K2Au2ICl3 (Cm)

K2Au2ICl3 was built from KAuCl2 (R-3m) by replacing 25% of the Cl by I in an ordered pattern.

Method
Structure relaxed by PBEsol in a DFT program. Also run on that structure: the hybrid HSE06. Relaxed separately: the machine-learned potential PET-OMAD-S.

Computing times, on virtual CPUs of a shared AMD EPYC server
Method | k-points | One run
PBEsol | 6×6×3 | 66 s on 1 CPU
r2SCAN | 6×6×3 | 43 s on 1 CPU
HSE06 | 3×3×2 | 76 s on 1 CPU
PET-OMAD-S | n/a | under 1 s on 1 CPU
One run is the wall time to compute the 8-atom cell from scratch, at fixed geometry with those k-points, plus any analysis of its bands, orbitals and charges, which differs between methods. Semilocal runs correct the energies, forces and stresses of HSE06 for a coarse k-mesh, and a single run's time leaves them out.

An atom moved by 0.9 Å as the cell relaxed, so its bonds may not be those that it was built with. The cell's proportions changed by 32% as it relaxed. Spin-orbit coupling is left out of the properties listed below, though the crystal holds I. The formation energy's elemental references include the I2 molecule. The HSE06 k-mesh is coarse, which can put its gap about 0.05 eV off.

Structure
The crystal is monoclinic, Cm (No. 8), with a = 13.638 Å, b = 5.370 Å, c = 8.051 Å, β = 94.6°. Its sites are I 2a (0.8797, 0, 0.588); Cl 2a (0.4057, 0, 0.149), 2a (0.1076, 0, 0.358), 2a (0.5920, 0, 0.891); K 2a (0.9921, 0, 0.006), 2a (0.5313, 0, 0.491); Au 2a (0.7338, 0, 0.759), 2a (0.2579, 0, 0.258).

Properties
Band gap (eV): PBEsol gives 3.05, HSE06 gives 4.34
Formation energy (eV/atom): PBEsol gives −1.010, PET-OMAD-S gives −0.971
Volume per atom (Å³): PBEsol gives 36.73, PET-OMAD-S gives 35.14
Mean static permittivity: PBEsol gives 4.6
Bulk modulus (GPa): PBEsol gives 6, PET-OMAD-S gives 7
Harmonic-mean electron mass (m_e): PBEsol gives 0.475, HSE06 gives 0.481

In PBEsol the gap is indirect; the valence edge is mainly I p and Au d.

Stability
At 0 K, PBEsol finds no imaginary vibration at the zone centre.